Relaxed structures: ZnAl6

In ZnAl6, one Al atom in 24 (site 1 of 3) was replaced by Si, Fe or Ga. All runs used one cell of 28 atoms, in which the atoms and the lattice relaxed.

ZnAl6 (R-3m), relaxed in PBE (VASP):
{"group": "R-3m", "cell": {"a": 2.876, "c": 47.817}, "sites": [["Al", "6c", 0, 0, 0.1425], ["Al", "6c", 0, 0, 0.2867], ["Al", "6c", 0, 0, 0.4277], ["Zn", "3a", 0, 0, 0]]}

ZnAl6 (R-3m), relaxed in LAK (VASP):
{"group": "R-3m", "cell": {"a": 2.83, "c": 47.759}, "sites": [["Al", "6c", 0, 0, 0.1428], ["Al", "6c", 0, 0, 0.286], ["Al", "6c", 0, 0, 0.4283], ["Zn", "3a", 0, 0, 0]]}

Si substituting for Al (site 1 of 3) in ZnAl6 (R-3m), 1 in 24, relaxed in PBE (VASP):
{"group": "R3m", "cell": {"a": 5.717, "c": 48.188}, "sites": [["Al", "3a", 0, 0, 0.1425], ["Al", "3a", 0, 0, 0.2864], ["Al", "3a", 0, 0, 0.4276], ["Al", "3a", 0, 0, 0.5722], ["Al", "3a", 0, 0, 0.8573], ["Al", "9b", 0.0001, 0.5, 0.1425], ["Al", "9b", 0.0001, 0.5001, 0.2867], ["Al", "9b", 0.0003, 0.5002, 0.5722], ["Al", "9b", 0.0007, 0.5003, 0.4275], ["Al", "9b", 0.1667, 0.3333, 0.1907], ["Al", "9b", 0.167, 0.334, 0.0466], ["Si", "3a", 0, 0, 0.7147], ["Zn", "3a", 0, 0, 0.0002], ["Zn", "9b", 0.1676, 0.3351, 0.3336]]}

Fe substituting for Al (site 1 of 3) in ZnAl6 (R-3m), 1 in 24, spin-polarized, relaxed in PBE (VASP):
{"group": "R3m", "cell": {"a": 5.68, "c": 47.927}, "sites": [["Al", "3a", 0, 0, 0.1417], ["Al", "3a", 0, 0, 0.288], ["Al", "3a", 0, 0, 0.4284], ["Al", "3a", 0, 0, 0.5722], ["Al", "3a", 0, 0, 0.857], ["Al", "9b", 0.0007, 0.5003, 0.2869], ["Al", "9b", 0.0051, 0.5025, 0.4262], ["Al", "9b", 0.1667, 0.3333, 0.1903], ["Al", "9b", 0.1671, 0.3342, 0.9056], ["Al", "9b", 0.1673, 0.3345, 0.0465], ["Al", "9b", 0.168, 0.3361, 0.4752], ["Fe", "3a", 0, 0, 0.7162], ["Zn", "3a", 0, 0, 0.9997], ["Zn", "9b", 0.173, 0.346, 0.3349]]}

Ga substituting for Al (site 1 of 3) in ZnAl6 (R-3m), 1 in 24, relaxed in PBE (VASP) (doubtful):
{"group": "R3m", "cell": {"a": 5.751, "c": 47.98}, "sites": [["Al", "3a", 0, 0, 0.1428], ["Al", "3a", 0, 0, 0.2861], ["Al", "3a", 0, 0, 0.4277], ["Al", "3a", 0, 0, 0.5723], ["Al", "3a", 0, 0, 0.8573], ["Al", "9b", 0.0003, 0.5002, 0.1426], ["Al", "9b", 0.0007, 0.5004, 0.5722], ["Al", "9b", 0.1667, 0.3334, 0.1908], ["Al", "9b", 0.1667, 0.3335, 0.0467], ["Al", "9b", 0.1668, 0.3337, 0.62], ["Al", "9b", 0.1673, 0.3345, 0.7614], ["Ga", "3a", 0, 0, 0.7136], ["Zn", "3a", 0, 0, 0.0002], ["Zn", "9b", 0.0032, 0.5016, 0.9996]]}

Ga substituting for Al (site 1 of 3) in ZnAl6 (R-3m), 1 in 24, relaxed in LAK (VASP):
{"group": "R3m", "cell": {"a": 5.66, "c": 47.855}, "sites": [["Al", "3a", 0, 0, 0.1429], ["Al", "3a", 0, 0, 0.2855], ["Al", "3a", 0, 0, 0.4283], ["Al", "3a", 0, 0, 0.5718], ["Al", "3a", 0, 0, 0.8571], ["Al", "9b", 0.0001, 0.5001, 0.1428], ["Al", "9b", 0.0005, 0.5003, 0.5716], ["Al", "9b", 0.1668, 0.3335, 0.1906], ["Al", "9b", 0.1668, 0.3335, 0.0475], ["Al", "9b", 0.1668, 0.3336, 0.6193], ["Al", "9b", 0.1673, 0.3345, 0.7619], ["Ga", "3a", 0, 0, 0.714], ["Zn", "3a", 0, 0, 0.0005], ["Zn", "9b", 0.0047, 0.5024, 0.9997]]}
